Relaxed structures: KLaZr2O6

Hydrostatic pressure was applied to KLaZr2O6. The atoms and the lattice relaxed at each pressure.

KLaZr2O6 (I-42m), at 1.5 GPa, relaxed in LDA (Quantum ESPRESSO):
{"group": "I-42m", "cell": {"a": 5.639, "c": 8.315}, "sites": [["K", "2b", 0, 0, 0.5], ["La", "2a", 0, 0, 0], ["O", "4c", 0, 0.5, 0], ["O", "8i", 0.1866, 0.1866, 0.7737], ["Zr", "4d", 0, 0.5, 0.25]]}

KLaZr2O6 (I-42m), at 3 GPa, relaxed in LDA (Quantum ESPRESSO):
{"group": "I-42m", "cell": {"a": 5.622, "c": 8.299}, "sites": [["K", "2b", 0, 0, 0.5], ["La", "2a", 0, 0, 0], ["O", "4c", 0, 0.5, 0], ["O", "8i", 0.1859, 0.1859, 0.7733], ["Zr", "4d", 0, 0.5, 0.25]]}

KLaZr2O6 (I-42m), at 4.5 GPa, relaxed in LDA (Quantum ESPRESSO):
{"group": "I-42m", "cell": {"a": 5.605, "c": 8.284}, "sites": [["K", "2b", 0, 0, 0.5], ["La", "2a", 0, 0, 0], ["O", "4c", 0, 0.5, 0], ["O", "8i", 0.1853, 0.1853, 0.7729], ["Zr", "4d", 0, 0.5, 0.25]]}
